Relaxed structures: AgSbO3

In AgSbO3, one Ag atom in 8 was replaced by Mn, Zn or Au. All runs used one cell of 40 atoms, in which the atoms and the lattice relaxed.

AgSbO3 (Fd-3m), relaxed in PBEsol (VASP):
{"group": "Fd-3m", "origin": 2, "cell": {"a": 10.291}, "sites": [["Ag", "16c", 0, 0, 0], ["O", "48f", 0.0771, 0.375, 0.875], ["Sb", "16d", 0, 0, 0.5]]}

Mn substituting for Ag in AgSbO3 (Fd-3m), 1 in 8, spin-polarized, relaxed in PBEsol (VASP):
{"group": "P2/m", "cell": {"a": 7.291, "b": 7.266, "c": 10.278, "beta": 90.75}, "sites": [["Ag", "1b", 0, 0.5, 0], ["Ag", "1e", 0.5, 0.5, 0], ["Ag", "1g", 0.5, 0, 0.5], ["Ag", "4o", 0.2544, 0.3043, 0.2135], ["Mn", "1c", 0, 0, 0.5], ["O", "2m", 0.2283, 0, 0.661], ["O", "2m", 0.2516, 0, 0.0752], ["O", "2n", 0.2407, 0.5, 0.8208], ["O", "2n", 0.2489, 0.5, 0.4193], ["O", "4o", 0.0446, 0.2862, 0.6177], ["O", "4o", 0.0452, 0.2021, 0.8728], ["O", "4o", 0.4488, 0.2957, 0.6238], ["O", "4o", 0.4491, 0.2019, 0.8736], ["Sb", "1a", 0, 0, 0], ["Sb", "1d", 0.5, 0, 0], ["Sb", "1f", 0, 0.5, 0.5], ["Sb", "1h", 0.5, 0.5, 0.5], ["Sb", "4o", 0.2465, 0.249, 0.7467]]}

Zn substituting for Ag in AgSbO3 (Fd-3m), 1 in 8, relaxed in PBEsol (VASP):
{"group": "P2/m", "cell": {"a": 7.309, "b": 7.254, "c": 10.287, "beta": 90.74}, "sites": [["Ag", "1b", 0, 0.5, 0], ["Ag", "1e", 0.5, 0.5, 0], ["Ag", "1g", 0.5, 0, 0.5], ["Ag", "4o", 0.2547, 0.2449, 0.2508], ["O", "2m", 0.2316, 0, 0.6616], ["O", "2m", 0.2517, 0, 0.0777], ["O", "2n", 0.242, 0.5, 0.8215], ["O", "2n", 0.2494, 0.5, 0.4229], ["O", "4o", 0.0427, 0.287, 0.6196], ["O", "4o", 0.0465, 0.2016, 0.8736], ["O", "4o", 0.4479, 0.2016, 0.8744], ["O", "4o", 0.4497, 0.2958, 0.6246], ["Sb", "1a", 0, 0, 0], ["Sb", "1d", 0.5, 0, 0], ["Sb", "1f", 0, 0.5, 0.5], ["Sb", "1h", 0.5, 0.5, 0.5], ["Sb", "4o", 0.2464, 0.2486, 0.748], ["Zn", "1c", 0, 0, 0.5]]}

Au substituting for Ag in AgSbO3 (Fd-3m), 1 in 8, relaxed in PBEsol (VASP):
{"group": "P2/m", "cell": {"a": 7.258, "b": 7.317, "c": 10.26, "beta": 90.04}, "sites": [["Ag", "1b", 0, 0.5, 0], ["Ag", "1c", 0, 0, 0.5], ["Ag", "1e", 0.5, 0.5, 0], ["Ag", "4o", 0.2515, 0.1958, 0.283], ["Au", "1g", 0.5, 0, 0.5], ["O", "2m", 0.2503, 0, 0.0805], ["O", "2m", 0.2557, 0, 0.67], ["O", "2n", 0.2469, 0.5, 0.827], ["O", "2n", 0.2498, 0.5, 0.4253], ["O", "4o", 0.047, 0.2966, 0.6249], ["O", "4o", 0.0477, 0.1999, 0.8744], ["O", "4o", 0.4508, 0.2015, 0.8756], ["O", "4o", 0.4535, 0.2999, 0.6265], ["Sb", "1a", 0, 0, 0], ["Sb", "1d", 0.5, 0, 0], ["Sb", "1f", 0, 0.5, 0.5], ["Sb", "1h", 0.5, 0.5, 0.5], ["Sb", "4o", 0.2496, 0.2499, 0.7512]]}

Au substituting for Ag in AgSbO3 (Fd-3m), 1 in 8, relaxed in r2SCAN (VASP):
{"group": "P2/m", "cell": {"a": 7.257, "b": 7.29, "c": 10.273, "beta": 90.15}, "sites": [["Ag", "1b", 0, 0.5, 0], ["Ag", "1c", 0, 0, 0.5], ["Ag", "1e", 0.5, 0.5, 0], ["Ag", "4o", 0.2513, 0.2052, 0.2751], ["Au", "1g", 0.5, 0, 0.5], ["O", "2m", 0.2503, 0, 0.0764], ["O", "2m", 0.2503, 0, 0.6751], ["O", "2n", 0.2493, 0.5, 0.8243], ["O", "2n", 0.25, 0.5, 0.4269], ["O", "4o", 0.0497, 0.2998, 0.625], ["O", "4o", 0.0498, 0.1984, 0.8747], ["O", "4o", 0.4491, 0.1989, 0.8751], ["O", "4o", 0.4493, 0.3011, 0.6256], ["Sb", "1a", 0, 0, 0], ["Sb", "1d", 0.5, 0, 0], ["Sb", "1f", 0, 0.5, 0.5], ["Sb", "1h", 0.5, 0.5, 0.5], ["Sb", "4o", 0.2492, 0.25, 0.7512]]}
